Relaxed structures: KHgTlTe

Films of KHgTlTe with (110) faces were cut to different thicknesses. Each has the bulk's composition, and bare surfaces. The in-plane lattice was held at the bulk's, and all atoms relaxed.

The (110) surface of KHgTlTe (F-43m), 5.7 Å film, relaxed in HSE06 (VASP):
8
Lattice="8.2264 0 0 0 5.8169 0 0 0 15.8302" pbc="T T F"
Hg 6.521 0 5.792
K 3.78 2.908 6.191
Tl 0.069 2.908 6.476
Te 1.97 0 7.119
Te 6.083 2.908 8.712
Tl 4.182 0 9.354
K 7.893 0 9.639
Hg 2.407 2.908 10.038

The (110) surface of KHgTlTe (F-43m), 5.7 Å film, relaxed in PBEsol (VASP):
8
Lattice="7.9911 0 0 0 5.6505 0 0 0 15.8302" pbc="T T F"
K 3.784 2.825 6.107
Hg 6.291 0 6.291
Tl 0.039 2.825 6.461
Te 1.873 0 7.038
Te 5.868 2.825 8.792
Tl 4.035 0 9.369
Hg 2.296 2.825 9.539
K 7.779 0 9.723

The (110) surface of KHgTlTe (F-43m), 5.7 Å film, relaxed in r2SCAN (VASP):
8
Lattice="8.1652 0 0 0 5.7736 0 0 0 15.8302" pbc="T T F"
Hg 6.384 0 6.095
K 3.82 2.887 6.142
Tl 0.066 2.887 6.438
Te 1.978 0 7.087
Te 6.06 2.887 8.743
Tl 4.148 0 9.393
K 7.902 0 9.688
Hg 2.302 2.887 9.736

The (110) surface of KHgTlTe (F-43m), 8.5 Å film, relaxed in HSE06 (VASP):
12
Lattice="8.2264 0 0 0 5.8169 0 0 0 18.6605" pbc="T T F"
Hg 6.649 0 5.665
K 4.058 2.908 6.396
Tl 0.065 2.908 6.527
Te 1.864 0 6.657
Tl 3.928 0 9.33
K 7.911 0 9.33
Hg 1.97 2.908 9.33
Te 6.167 2.908 9.33
Te 1.864 0 12.003
Tl 0.065 2.908 12.133
K 4.058 2.908 12.265
Hg 6.649 0 12.995

The (110) surface of KHgTlTe (F-43m), 8.5 Å film, relaxed in PBEsol (VASP):
12
Lattice="7.9911 0 0 0 5.6505 0 0 0 18.6605" pbc="T T F"
Hg 6.373 0 6.117
K 3.969 2.825 6.399
Tl 0.026 2.825 6.561
Te 1.814 0 6.675
Tl 3.864 0 9.33
K 7.763 0 9.33
Hg 1.964 2.825 9.33
Te 5.998 2.825 9.33
Te 1.814 0 11.985
Tl 0.026 2.825 12.099
K 3.969 2.825 12.261
Hg 6.373 0 12.543

The (110) surface of KHgTlTe (F-43m), 8.5 Å film, relaxed in r2SCAN (VASP):
12
Lattice="8.1652 0 0 0 5.7736 0 0 0 18.6605" pbc="T T F"
Hg 6.438 0 6.074
K 4.039 2.887 6.414
Tl 0.052 2.887 6.492
Te 1.88 0 6.63
Tl 3.952 0 9.33
K 7.959 0 9.33
Hg 1.995 2.887 9.33
Te 6.184 2.887 9.33
Te 1.88 0 12.03
Tl 0.052 2.887 12.169
K 4.039 2.887 12.246
Hg 6.438 0 12.586

The (110) surface of KHgTlTe (F-43m), 11.3 Å film, relaxed in HSE06 (VASP):
16
Lattice="8.2264 0 0 0 5.8169 0 0 0 21.4907" pbc="T T F"
Hg 6.516 0 5.805
K 3.937 2.908 6.076
Tl 0.037 2.908 6.302
Te 1.941 0 6.75
Te 6.168 2.908 8.785
Tl 4.163 0 9.188
Hg 1.993 2.908 9.174
K 8.15 0 9.544
K 4.037 2.908 11.946
Hg 6.106 0 12.316
Tl 0.05 2.908 12.303
Te 2.055 0 12.706
Te 6.055 2.908 14.741
Tl 4.15 0 15.189
K 8.05 0 15.414
Hg 2.403 2.908 15.686

The (110) surface of KHgTlTe (F-43m), 11.3 Å film, relaxed in PBEsol (VASP):
16
Lattice="7.9911 0 0 0 5.6505 0 0 0 21.4907" pbc="T T F"
K 3.897 2.825 6.221
Tl 7.973 2.825 6.336
Hg 6.245 0 6.486
Te 1.798 0 6.839
Te 6.096 2.825 8.961
Hg 1.897 2.825 9.124
Tl 4.059 0 9.26
K 7.99 0 9.716
K 3.994 2.825 11.775
Tl 0.063 2.825 12.231
Hg 5.892 0 12.367
Te 2.101 0 12.529
Te 5.794 2.825 14.651
Hg 2.25 2.825 15.005
Tl 3.977 0 15.155
K 7.893 0 15.27

The (110) surface of KHgTlTe (F-43m), 11.3 Å film, relaxed in r2SCAN (VASP):
16
Lattice="8.1652 0 0 0 5.7736 0 0 0 21.4907" pbc="T T F"
K 3.947 2.887 6.148
Hg 6.358 0 6.214
Tl 0.012 2.887 6.303
Te 1.909 0 6.769
Te 6.183 2.887 8.888
Tl 4.13 0 9.24
Hg 1.972 2.887 9.171
K 8.148 0 9.626
K 4.066 2.887 11.864
Hg 6.055 0 12.32
Tl 0.048 2.887 12.251
Te 2.1 0 12.603
Te 5.992 2.887 14.721
Tl 4.095 0 15.187
K 8.03 0 15.343
Hg 2.276 2.887 15.277
